Relaxed structures: BaAl2TiO6

In BaAl2TiO6, every Ti atom was replaced by Zr or Sn. Each began in the structure of BaAl2TiO6, and the atoms and the lattice relaxed within its symmetry.

BaAl2TiO6 (P4/mmm), unstable to distortion according to a learned potential, relaxed in PBE (VASP):
{"group": "P4/mmm", "cell": {"a": 3.759, "c": 7.466}, "sites": [["Al", "2g", 0, 0, 0.2398], ["Ba", "1d", 0.5, 0.5, 0.5], ["O", "1a", 0, 0, 0], ["O", "1b", 0, 0, 0.5], ["O", "4i", 0, 0.5, 0.21], ["Ti", "1c", 0.5, 0.5, 0]]}

BaAl2ZrO6 (P4/mmm), unstable to distortion according to a learned potential, relaxed in PBE (VASP):
{"group": "P4/mmm", "cell": {"a": 3.773, "c": 7.532}, "sites": [["Al", "2g", 0, 0, 0.2417], ["Ba", "1d", 0.5, 0.5, 0.5], ["O", "1a", 0, 0, 0], ["O", "1b", 0, 0, 0.5], ["O", "4i", 0, 0.5, 0.2123], ["Zr", "1c", 0.5, 0.5, 0]]}

BaAl2SnO6 (P4/mmm), unstable to distortion according to a learned potential, relaxed in PBE (VASP):
{"group": "P4/mmm", "cell": {"a": 3.846, "c": 7.474}, "sites": [["Al", "2g", 0, 0, 0.2418], ["Ba", "1d", 0.5, 0.5, 0.5], ["O", "1a", 0, 0, 0], ["O", "1b", 0, 0, 0.5], ["O", "4i", 0, 0.5, 0.2199], ["Sn", "1c", 0.5, 0.5, 0]]}

BaAl2ZrO6 (P4/mmm), held on the lattice of BaAl2TiO6, relaxed in PBE (VASP):
{"group": "P4/mmm", "cell": {"a": 3.759, "c": 7.466}, "sites": [["Al", "2g", 0, 0, 0.2426], ["Ba", "1d", 0.5, 0.5, 0.5], ["O", "1a", 0, 0, 0], ["O", "1b", 0, 0, 0.5], ["O", "4i", 0, 0.5, 0.213], ["Zr", "1c", 0.5, 0.5, 0]]}
